Relaxed structures: Mo2Cr3C2

In Mo2Cr3C2, a fraction x of the Mo atoms was replaced by Nb. Every composition used one cell of 7 atoms with 2 of these sites, and the atoms and the lattice relaxed.

Mo2Cr3C2 (C2/m), relaxed in OFR2 (VASP):
{"group": "C2/m", "cell": {"a": 8.436, "b": 2.859, "c": 6.598, "beta": 114.17}, "sites": [["C", "4i", 0.1452, 0.5, 0.2337], ["Cr", "2a", 0, 0, 0], ["Cr", "4i", 0.1258, 0, 0.4401], ["Mo", "4i", 0.1597, 0.5, 0.7934]]}

Mo2Cr3C2 (C2/m), relaxed in r2SCAN+rVV10 (our DFT code):
{"group": "C2/m", "cell": {"a": 8.442, "b": 2.857, "c": 6.606, "beta": 114.32}, "sites": [["C", "4i", 0.1442, 0.5, 0.2346], ["Cr", "2a", 0, 0, 0], ["Cr", "4i", 0.126, 0, 0.4394], ["Mo", "4i", 0.1601, 0.5, 0.7932]]}

NbMoCr3C2 (Cm), relaxed in PBEsol (our DFT code):
{"group": "Cm", "cell": {"a": 8.51, "b": 2.902, "c": 6.579, "beta": 114.78}, "sites": [["C", "2a", 0.1439, 0.5, 0.2366], ["C", "2a", 0.3519, 0, 0.7692], ["Cr", "2a", 0.0036, 0, 0.9974], ["Cr", "2a", 0.1296, 0, 0.442], ["Cr", "2a", 0.3702, 0.5, 0.5632], ["Mo", "2a", 0.1553, 0.5, 0.7864], ["Nb", "2a", 0.3454, 0, 0.205]]}

NbMoCr3C2 (Cm), relaxed in OFR2 (VASP):
{"group": "Cm", "cell": {"a": 8.506, "b": 2.918, "c": 6.6, "beta": 114.64}, "sites": [["C", "2a", 0.1444, 0.5, 0.2355], ["C", "2a", 0.352, 0, 0.7708], ["Cr", "2a", 0.0037, 0, 0.9974], ["Cr", "2a", 0.1306, 0, 0.4434], ["Cr", "2a", 0.3692, 0.5, 0.562], ["Mo", "2a", 0.1532, 0.5, 0.7857], ["Nb", "2a", 0.3469, 0, 0.2052]]}

NbMoCr3C2 (Cm), relaxed in r2SCAN+rVV10 (our DFT code):
{"group": "Cm", "cell": {"a": 8.522, "b": 2.917, "c": 6.609, "beta": 114.8}, "sites": [["C", "2a", 0.1436, 0.5, 0.2368], ["C", "2a", 0.3527, 0, 0.77], ["Cr", "2a", 0.0038, 0, 0.9974], ["Cr", "2a", 0.1307, 0, 0.4429], ["Cr", "2a", 0.3692, 0.5, 0.5627], ["Mo", "2a", 0.1535, 0.5, 0.7851], ["Nb", "2a", 0.3465, 0, 0.2051]]}

NbMoCr3C2 (Cm), relaxed in HSE06 (our DFT code):
{"group": "Cm", "cell": {"a": 8.455, "b": 2.907, "c": 6.584, "beta": 114.71}, "sites": [["C", "2a", 0.1451, 0.5, 0.2368], ["C", "2a", 0.3513, 0, 0.7707], ["Cr", "2a", 0.0041, 0, 0.9974], ["Cr", "2a", 0.1333, 0, 0.4439], ["Cr", "2a", 0.367, 0.5, 0.5627], ["Mo", "2a", 0.1509, 0.5, 0.7841], ["Nb", "2a", 0.3483, 0, 0.2044]]}

Nb2Cr3C2 (C2/m), relaxed in PBEsol (our DFT code):
{"group": "C2/m", "cell": {"a": 8.639, "b": 2.976, "c": 6.474, "beta": 114.95}, "sites": [["C", "4i", 0.15, 0.5, 0.229], ["Cr", "2a", 0, 0, 0], ["Cr", "4i", 0.1342, 0, 0.4382], ["Nb", "4i", 0.1451, 0.5, 0.7894]]}

Nb2Cr3C2 (C2/m), relaxed in OFR2 (VASP):
{"group": "C2/m", "cell": {"a": 8.653, "b": 2.995, "c": 6.463, "beta": 114.7}, "sites": [["C", "4i", 0.1517, 0.5, 0.2262], ["Cr", "2a", 0, 0, 0], ["Cr", "4i", 0.1355, 0, 0.4388], ["Nb", "4i", 0.1424, 0.5, 0.7899]]}

Nb2Cr3C2 (C2/m), relaxed in r2SCAN+rVV10 (our DFT code):
{"group": "C2/m", "cell": {"a": 8.673, "b": 2.995, "c": 6.473, "beta": 114.78}, "sites": [["C", "4i", 0.1511, 0.5, 0.2272], ["Cr", "2a", 0, 0, 0], ["Cr", "4i", 0.1356, 0, 0.4384], ["Nb", "4i", 0.1424, 0.5, 0.7899]]}

Nb2Cr3C2 (C2/m), relaxed in HSE06 (our DFT code):
{"group": "C2/m", "cell": {"a": 8.65, "b": 2.984, "c": 6.423, "beta": 114.64}, "sites": [["C", "4i", 0.1534, 0.5, 0.226], ["Cr", "2a", 0, 0, 0], ["Cr", "4i", 0.1383, 0, 0.4384], ["Nb", "4i", 0.1394, 0.5, 0.7904]]}
